Pd2CdZn6 (P-62m)

This crystal was modelled from Pd2AuZn6 (P-62m) by replacing Au by Cd.

The geometry is from r2SCAN (500 eV cutoff) under symmetry constraints. Single-point runs followed with the hybrid HSE06 and the hybrid HSEsol+SOC. Values from PBEsol follow a separate relaxation.

Computing times, on virtual CPUs of a shared AMD EPYC server
Method | k-points | One run
r2SCAN | 5×5×11 | 62 s on 1 CPU
PBEsol | 5×5×11 | 30 s on 1 CPU
r2SCAN+SOC | 5×5×11 | 2.2 min on 1 CPU
HSE06 | 5×5×10 | 76 s on 6 CPUs
HSEsol+SOC | 5×5×10 | 4.4 min on 16 CPUs
One run is the wall time to compute the 9-atom cell from scratch, at fixed geometry with those k-points, plus any analysis of its bands, orbitals and charges, which differs between methods.

HSE06 tends to make a metal's bands too wide and its moments too large, so a GGA is often nearer to measurement. HSEsol+SOC tends to make a metal's bands too wide and its moments too large, so a GGA is often nearer to measurement. HSEsol is HSE06's screened hybrid on PBEsol in place of PBE. The density of states is a broadened average over interpolated bands, and can be 20% or more from the value at the Fermi level itself.

The crystal is hexagonal (P-62m). Its primitive cell in fractional coordinates:
a, b, c = 7.529, 7.529, 2.762 Å; α, β, γ = 90°, 90°, 120°
Zn 0.3175 0 0
Zn 0.6825 0.6825 0
Zn 0 0.3175 0
Zn 0.6221 0 0.5
Zn 0.3779 0.3779 0.5
Zn 0 0.6221 0.5
Pd 0.3333 0.6667 0
Pd 0.6667 0.3333 0
Cd 0 0 0.5

At 0 K, the machine-learned potential MACE-MPA-0 finds no imaginary vibration in a supercell of 36 atoms.

Formation energy (eV/atom): r2SCAN gives −0.195, PBEsol gives −0.196
Volume per atom (Å³): r2SCAN gives 15.06, PBEsol gives 14.81
Bulk modulus (GPa): PBEsol gives 111
Density of states at E_F (states/eV per atom): r2SCAN gives 0.28, HSE06 gives 0.22, PBEsol gives 0.31, HSEsol+SOC gives 0.22
Highest phonon at Γ (cm⁻¹): PBEsol gives 202

It has no band gap in r2SCAN. It has none in HSE06 or HSEsol+SOC either.